Relaxed structures: WMoO6

Biaxial strain was applied to WMoO6 in the (100) plane. Positive strain is tensile. Indices refer to the conventional cell of the ordered crystal (Imma). On the tetragonal axes of the simpler crystal in which Mo and W aren't told apart, (100) is of the type {110}. The atoms and the rest of the lattice relaxed, so that the only stress is the imposed one.

WMoO6 (Imma), -0.5% biaxial strain in the (100) plane, relaxed in r2SCAN (VASP):
{"group": "Imma", "cell": {"a": 7.45, "b": 7.491, "c": 7.999}, "sites": [["Mo", "4e", 0, 0.25, 0.7884], ["O", "4c", 0.25, 0.25, 0.25], ["O", "4d", 0.25, 0.25, 0.75], ["O", "4e", 0, 0.25, 0.0034], ["O", "4e", 0, 0.25, 0.5053], ["O", "8h", 0, 0.0004, 0.7517], ["W", "4e", 0, 0.25, 0.2879]]}

WMoO6 (Imma), -0.5% biaxial strain in the (100) plane, relaxed in PBEsol (Quantum ESPRESSO):
{"group": "Imma", "cell": {"a": 7.454, "b": 7.496, "c": 7.912}, "sites": [["Mo", "4e", 0, 0.25, 0.7863], ["O", "4c", 0.25, 0.25, 0.25], ["O", "4d", 0.25, 0.25, 0.75], ["O", "4e", 0, 0.25, 0.0049], ["O", "4e", 0, 0.25, 0.5071], ["O", "8h", 0, 0.0005, 0.7516], ["W", "4e", 0, 0.25, 0.2861]]}

WMoO6 (Imma), -0.5% biaxial strain in the (100) plane, relaxed in LDA (SIESTA):
{"group": "Imma", "cell": {"a": 7.413, "b": 7.457, "c": 7.765}, "sites": [["Mo", "4e", 0, 0.25, 0.7856], ["O", "4c", 0.25, 0.25, 0.25], ["O", "4d", 0.25, 0.25, 0.75], ["O", "4e", 0, 0.25, 0.0101], ["O", "4e", 0, 0.25, 0.511], ["O", "8h", 0, 0, 0.7512], ["W", "4e", 0, 0.25, 0.2857]]}

WMoO6 (Imma), +0.5% biaxial strain in the (100) plane, relaxed in r2SCAN (VASP):
{"group": "Imma", "cell": {"a": 7.482, "b": 7.524, "c": 8.08}, "sites": [["Mo", "4e", 0, 0.25, 0.0381], ["O", "4a", 0, 0, 0], ["O", "4b", 0, 0, 0.5], ["O", "4e", 0, 0.25, 0.2507], ["O", "4e", 0, 0.25, 0.7527], ["O", "8i", 0.2497, 0.25, 0.0017], ["W", "4e", 0, 0.25, 0.5376]]}

WMoO6 (Imma), +0.5% biaxial strain in the (100) plane, relaxed in PBEsol (Quantum ESPRESSO):
{"group": "Imma", "cell": {"a": 7.486, "b": 7.529, "c": 7.991}, "sites": [["Mo", "4e", 0, 0.25, 0.0361], ["O", "4a", 0, 0, 0], ["O", "4b", 0, 0, 0.5], ["O", "4e", 0, 0.25, 0.2523], ["O", "4e", 0, 0.25, 0.7544], ["O", "8i", 0.2495, 0.25, 0.0017], ["W", "4e", 0, 0.25, 0.5358]]}

WMoO6 (Imma), +0.5% biaxial strain in the (100) plane, relaxed in LDA (SIESTA):
{"group": "Imma", "cell": {"a": 7.445, "b": 7.488, "c": 7.843}, "sites": [["Mo", "4e", 0, 0.25, 0.0355], ["O", "4a", 0, 0, 0], ["O", "4b", 0, 0, 0.5], ["O", "4e", 0, 0.25, 0.2578], ["O", "4e", 0, 0.25, 0.7586], ["O", "8i", 0.25, 0.25, 0.0013], ["W", "4e", 0, 0.25, 0.5355]]}

WMoO6 (Imma), +1% biaxial strain in the (100) plane, relaxed in r2SCAN (VASP):
{"group": "Imma", "cell": {"a": 7.477, "b": 7.562, "c": 8.12}, "sites": [["Mo", "4e", 0, 0.25, 0.038], ["O", "4a", 0, 0, 0], ["O", "4b", 0, 0, 0.5], ["O", "4e", 0, 0.25, 0.2494], ["O", "4e", 0, 0.25, 0.7513], ["O", "8i", 0.2497, 0.25, 0.0018], ["W", "4e", 0, 0.25, 0.5374]]}

WMoO6 (Imma), +1% biaxial strain in the (100) plane, relaxed in PBEsol (Quantum ESPRESSO):
{"group": "Imma", "cell": {"a": 7.481, "b": 7.567, "c": 8.031}, "sites": [["Mo", "4e", 0, 0.25, 0.0361], ["O", "4a", 0, 0, 0], ["O", "4b", 0, 0, 0.5], ["O", "4e", 0, 0.25, 0.251], ["O", "4e", 0, 0.25, 0.7531], ["O", "8i", 0.2495, 0.25, 0.0017], ["W", "4e", 0, 0.25, 0.5357]]}

WMoO6 (Imma), +1% biaxial strain in the (100) plane, relaxed in LDA (SIESTA):
{"group": "Imma", "cell": {"a": 7.44, "b": 7.525, "c": 7.882}, "sites": [["Mo", "4e", 0, 0.25, 0.0355], ["O", "4a", 0, 0, 0], ["O", "4b", 0, 0, 0.5], ["O", "4e", 0, 0.25, 0.2566], ["O", "4e", 0, 0.25, 0.7573], ["O", "8i", 0.25, 0.25, 0.0014], ["W", "4e", 0, 0.25, 0.5354]]}

WMoO6 (Imma), +1% biaxial strain in the (100) plane, other dimensions held, relaxed in r2SCAN (VASP):
{"group": "Imma", "cell": {"a": 7.487, "b": 7.562, "c": 8.12}, "sites": [["Mo", "4e", 0, 0.25, 0.0378], ["O", "4a", 0, 0, 0], ["O", "4b", 0, 0, 0.5], ["O", "4e", 0, 0.25, 0.2493], ["O", "4e", 0, 0.25, 0.7512], ["O", "8i", 0.2497, 0.25, 0.0017], ["W", "4e", 0, 0.25, 0.5373]]}

WMoO6 (Imma), +1% biaxial strain in the (100) plane, other dimensions held, relaxed in PBEsol (Quantum ESPRESSO):
{"group": "Imma", "cell": {"a": 7.491, "b": 7.567, "c": 8.031}, "sites": [["Mo", "4e", 0, 0.25, 0.0359], ["O", "4a", 0, 0, 0], ["O", "4b", 0, 0, 0.5], ["O", "4e", 0, 0.25, 0.2509], ["O", "4e", 0, 0.25, 0.7529], ["O", "8i", 0.2495, 0.25, 0.0017], ["W", "4e", 0, 0.25, 0.5355]]}

WMoO6 (Imma), +1% biaxial strain in the (100) plane, other dimensions held, relaxed in LDA (SIESTA):
{"group": "Imma", "cell": {"a": 7.451, "b": 7.525, "c": 7.882}, "sites": [["Mo", "4e", 0, 0.25, 0.0352], ["O", "4a", 0, 0, 0], ["O", "4b", 0, 0, 0.5], ["O", "4e", 0, 0.25, 0.2564], ["O", "4e", 0, 0.25, 0.7571], ["O", "8i", 0.25, 0.25, 0.0014], ["W", "4e", 0, 0.25, 0.5351]]}
